Relaxed structures: MgMo2O4

In MgMo2O4, every O atom was replaced by S or Se. Each began in the structure of MgMo2O4, and the atoms and the lattice relaxed within its symmetry.

MgMo2O4 (Fd-3m), relaxed in HISS:
{"group": "Fd-3m", "origin": 2, "cell": {"a": 8.505}, "sites": [["Mg", "8a", 0.125, 0.125, 0.125], ["Mo", "16d", 0, 0, 0.5], ["O", "32e", 0.0037, 0.0037, 0.7463]]}

MgMo2S4 (Fd-3m), unstable to distortion according to a learned potential, relaxed in PBEsol:
{"group": "Fd-3m", "origin": 2, "cell": {"a": 10.121}, "sites": [["Mg", "8a", 0.125, 0.125, 0.125], ["Mo", "16d", 0, 0, 0.5], ["S", "32e", 0.0086, 0.0086, 0.7414]]}

MgMo2S4 (Fd-3m), unstable to distortion according to a learned potential, relaxed in HSE06:
{"group": "Fd-3m", "origin": 2, "cell": {"a": 10.18}, "sites": [["Mg", "8a", 0.125, 0.125, 0.125], ["Mo", "16d", 0, 0, 0.5], ["S", "32e", 0.0093, 0.0093, 0.7407]]}

MgMo2Se4 (Fd-3m), spin-polarized, not the ground state, relaxed in PBEsol:
{"group": "Fd-3m", "origin": 2, "cell": {"a": 10.859}, "sites": [["Mg", "8a", 0.125, 0.125, 0.125], ["Mo", "16d", 0, 0, 0.5], ["Se", "32e", 0.0111, 0.0111, 0.7389]]}

MgMo2Se4 (Fd-3m), spin-polarized, not the ground state, relaxed in HSE06:
{"group": "Fd-3m", "origin": 2, "cell": {"a": 10.999}, "sites": [["Mg", "8a", 0.125, 0.125, 0.125], ["Mo", "16d", 0, 0, 0.5], ["Se", "32e", 0.0108, 0.0108, 0.7392]]}

MgMo2Se4 (Fd-3m), spin-polarized, not the ground state, relaxed in HISS:
{"group": "Fd-3m", "origin": 2, "cell": {"a": 10.99}, "sites": [["Mg", "8a", 0.125, 0.125, 0.125], ["Mo", "16d", 0, 0, 0.5], ["Se", "32e", 0.0105, 0.0105, 0.7395]]}
